Computed properties of Sr2Ir3Ge (R-3m)

Sr2Ir3Ge was modelled from Sr2Pd3Ge (R-3m) by replacing Pd by Ir.

Method
Structure relaxed by PBEsol in our DFT code. Relaxed separately: the machine-learned potential SevenNet-l3i5.

Computing times, on virtual CPUs of a shared AMD EPYC server
Method | k-points | One run
PBEsol (our DFT code) | 8×8×8 | 31 s on 1 CPU
r2SCAN (our DFT code) | 8×8×8 | 61 s on 1 CPU
rMS-RPBEl (VASP) | 8×8×8 | not given
HSE06 (our DFT code) | 7×7×7 | 55 s on 6 CPUs
HISS (our DFT code) | 7×7×7 | 51 s on 6 CPUs
SevenNet-l3i5 | n/a | under 1 s on 1 CPU
One run is the wall time to compute the 6-atom cell from scratch, at fixed geometry with those k-points, plus any analysis of its bands, orbitals and charges, which differs between methods.

A machine-learned potential finds that this structure, once disturbed, distorts and gains at least 11 meV per atom. The plasma energy is the unscreened one, from the bands' slopes on the Fermi surface, which was sampled on a fine grid of its own, and not on the k-mesh. It is not the plasmon's energy, which is shifted by transitions between bands. Among metals that have been measured, Drude fits to optical data mostly come within 10% of such values for simple and noble metals. They are up to about 40% lower for transition metals and their compounds, and lower still for strongly correlated ones. The mean over directions is a root mean square. Spin-orbit coupling can matter with Ir: in tests on metals with 5d elements, it lowered the plasma energy by 5% typically and 17% at most. The product ρλ of resistivity and mean free path follows from the Fermi surface alone, which was sampled on a fine grid of its own, and not on the k-mesh. It assumes one mean free path λ for all electrons, and gives neither ρ nor λ by itself. The smaller it is, the less resistivity a thin film's or wire's surfaces add. As a guide to real films it is rough: among metals that have been measured, fits to resistivity against thickness match it for some, and are larger for most, at times tenfold. The mean over directions is a harmonic one. Spin-orbit coupling can matter with Ir: in tests on W and Pt, it raised ρλ by 10 to 25%.

Structure
The crystal is trigonal (R-3m). Its primitive cell in extended XYZ format, in Å:
6
Lattice="2.7844 1.6076 4.1608 -2.7844 1.6076 4.1608 0 -3.2152 4.1608" pbc="T T T"
Ge 0 0 0
Sr 0 0 4.692
Sr 0 0 7.79
Ir 0 -1.608 2.08
Ir 1.392 0.804 2.08
Ir -1.392 0.804 2.08

Properties
Property | PBEsol | SevenNet-l3i5
Formation energy (eV/atom) | −0.349 | −0.369
Volume per atom (Å³) | 18.62 | 19.52
Drude plasma energy (mean over directions), in eV | 3.66 | n/a
Resistivity times mean free path, ρλ (mean over directions), in 10⁻¹⁶ Ω m² | 16.3 | n/a

It has no band gap in PBEsol, and the states at the Fermi level are mainly Ir d. It has none in HSE06 or HISS either. Local-orbital optB88-vdW in the program SIESTA disagrees on the formation energy, giving −0.497 eV/atom.

Stability
At 0 K, PBEsol finds it unstable, with imaginary vibration at the zone centre (down to 55i cm⁻¹).